Relaxed structures: Hf3TiS8

In Hf3TiS8, every Ti atom was replaced by Zr or Sn. Each began in the structure of Hf3TiS8, and the atoms and the lattice relaxed within its symmetry.

Hf3ZrS8 (P-4m2), unstable to distortion according to a learned potential, relaxed in PBE (VASP):
{"group": "P-4m2", "cell": {"a": 4.384, "c": 12.82}, "sites": [["Hf", "1a", 0, 0, 0], ["Hf", "2f", 0.5, 0.5, 0.2496], ["S", "2g", 0, 0.5, 0.0988], ["S", "2g", 0, 0.5, 0.3483], ["S", "2g", 0, 0.5, 0.6006], ["S", "2g", 0, 0.5, 0.8493], ["Zr", "1d", 0, 0, 0.5]]}

Hf3ZrS8 (P-4m2), held on the lattice of Hf3TiS8, relaxed in PBE (VASP):
{"group": "P-4m2", "cell": {"a": 4.34, "c": 12.701}, "sites": [["Hf", "1a", 0, 0, 0], ["Hf", "2f", 0.5, 0.5, 0.2496], ["S", "2g", 0, 0.5, 0.1005], ["S", "2g", 0, 0.5, 0.35], ["S", "2g", 0, 0.5, 0.6023], ["S", "2g", 0, 0.5, 0.851], ["Zr", "1d", 0, 0, 0.5]]}
